Orthorhombic Pb2Sn2S3Te from first principles

The starting structure is that of PbS (Cmcm), with 1/2 of the Pb replaced by Sn and 1/4 of the S replaced by Te in one ordered arrangement.

r2SCAN+rVV10: meta-GGA DFT (our DFT code), gave the structure
HSE06: hybrid DFT (our DFT code), at the r2SCAN+rVV10 geometry

Computing times, on virtual CPUs of a shared AMD EPYC server
Method | k-points | One run
r2SCAN+rVV10 (our DFT code) | 3×6×6 | 49 s on 1 CPU
r2SCAN+rVV10 (VASP) | 3×6×6 | not given
r2SCAN+rVV10+SOC (our DFT code) | 3×6×6 | 55 s on 2 CPUs
TASK (VASP) | 3×6×6 | not given
HSE06 (our DFT code) | 2×4×4 | 62 s on 1 CPU
PBE0-1/3 (our DFT code) | 2×4×4 | 84 s on 1 CPU
One run is the wall time to compute the 8-atom cell from scratch, at fixed geometry with those k-points, plus any analysis of its bands, orbitals and charges, which differs between methods.

Spin-orbit coupling is left out of the properties listed below, though the crystal holds Pb and Te. The formation energy's elemental references include the S8 molecule.

Band gap (eV): r2SCAN+rVV10 gives 0.34, HSE06 gives 0.57
Formation energy (eV/atom): r2SCAN+rVV10 gives −0.564
Volume per atom (Å³): r2SCAN+rVV10 gives 26.69
Harmonic-mean electron mass (m_e): r2SCAN+rVV10 gives 0.268

In r2SCAN+rVV10 the gap is indirect; the valence edge is mainly Te p, Sn s and S p; the conduction edge is mainly Pb p and Sn p. PBE0-1/3 typically makes a semiconductor's gap 1.1 eV too wide. The hybrid PBE0-1/3 in our DFT code disagrees on the band gap, giving 1.45 eV. LDA+SOC in the program VASP disagrees on the band gap, giving 0.00 eV.

The polar vibrations of monochalcogenides of Ge, Sn or Pb are sensitive to the pseudopotential, the basis and, with a narrow gap or none, the k-mesh. Under one functional, two programs can differ on them by tens of cm⁻¹, and even on whether the cell is stable, so a difference between methods needn't come from the functional. At 0 K, rVV10 in our DFT code finds it unstable, with imaginary vibration at the zone centre (down to 34i cm⁻¹).

The crystal is orthorhombic (Amm2). Its primitive cell in JSON:
{"lattice_angstrom": [[8.519, 0.0, 0.0], [0.0, 2.1036, 5.958], [0.0, -2.1036, 5.958]], "species": ["S", "S", "S", "Sn", "Sn", "Te", "Pb", "Pb"], "fractional": [[0.5, 0.3478, 0.3478], [0.7474, 0.6524, 0.6524], [0.2526, 0.6524, 0.6524], [0.7269, 0.8648, 0.8648], [0.2731, 0.8648, 0.8648], [0.0, 0.379, 0.379], [0.5, 0.1178, 0.1178], [0.0, 0.1211, 0.1211]]}